Computed properties of MgY2ScC (P4/mmm)

The starting structure is a calculated one from the Alexandria database (agm001615761).

Structure relaxed by r2SCAN in our DFT code. Relaxed separately: the hybrid HSE06 (our DFT code), PBEsol (our DFT code) and the machine-learned potential PET-MAD-S 1.6.

Computing times, on virtual CPUs of a shared AMD EPYC server
Method | k-points | One run
r2SCAN (our DFT code) | 8×8×9 | 46 s on 1 CPU
r2SCAN (GPAW) | 8×8×9 | not given
PBEsol (our DFT code) | 8×8×9 | 32 s on 1 CPU
r2SCAN+SOC (our DFT code) | 8×8×9 | 88 s on 1 CPU
OFR2 (VASP) | 8×8×9 | not given
HSE06 (our DFT code) | 7×7×7 | 44 s on 4 CPUs
PET-MAD-S 1.6 | n/a | under 1 s on 1 CPU
One run is the wall time to compute the 5-atom cell from scratch, at fixed geometry with those k-points, plus any analysis of its bands, orbitals and charges, which differs between methods.

The formation energy's elemental references include diamond-cubic C. HSE06 tends to make a metal's bands too wide and its moments too large, so a GGA is often nearer to measurement. The density of states is a broadened average over interpolated bands, and can be 20% or more from the value at the Fermi level itself.

data_MgY2ScC
_symmetry_space_group_name_H-M 'P4/mmm'
_symmetry_Int_Tables_number 123
_cell_length_a 5.041
_cell_length_b 5.041
_cell_length_c 4.533
_cell_angle_alpha 90
_cell_angle_beta 90
_cell_angle_gamma 90
loop_
_atom_site_label
_atom_site_fract_x
_atom_site_fract_y
_atom_site_fract_z
C1 0 0 0.5
Mg1 0.5 0.5 0
Sc1 0 0 0
Y1 0 0.5 0.5

Property | Method and value
Formation energy (eV/atom) | r2SCAN gives −0.377, HSE06 gives −0.361, PBEsol gives −0.280, PET-MAD-S 1.6 gives −0.381
Volume per atom (Å³) | r2SCAN gives 23.04, HSE06 gives 23.00, PBEsol gives 22.26, PET-MAD-S 1.6 gives 22.75
Bulk modulus (GPa) | HSE06 gives 76, PBEsol gives 75, PET-MAD-S 1.6 gives 77
Density of states at E_F (states/eV per atom) | r2SCAN gives 0.97, HSE06 gives 0.71, PBEsol gives 0.99
Shear modulus (GPa) | HSE06 gives 55, PBEsol gives 52, PET-MAD-S 1.6 gives 54
Debye temperature from elasticity (K) | HSE06 gives 443, PBEsol gives 428, PET-MAD-S 1.6 gives 438

It has no band gap in r2SCAN, and the states at the Fermi level are mainly Y d and Sc d. It has none in HSE06 either.

At 0 K, PBEsol finds no imaginary vibration at the zone centre.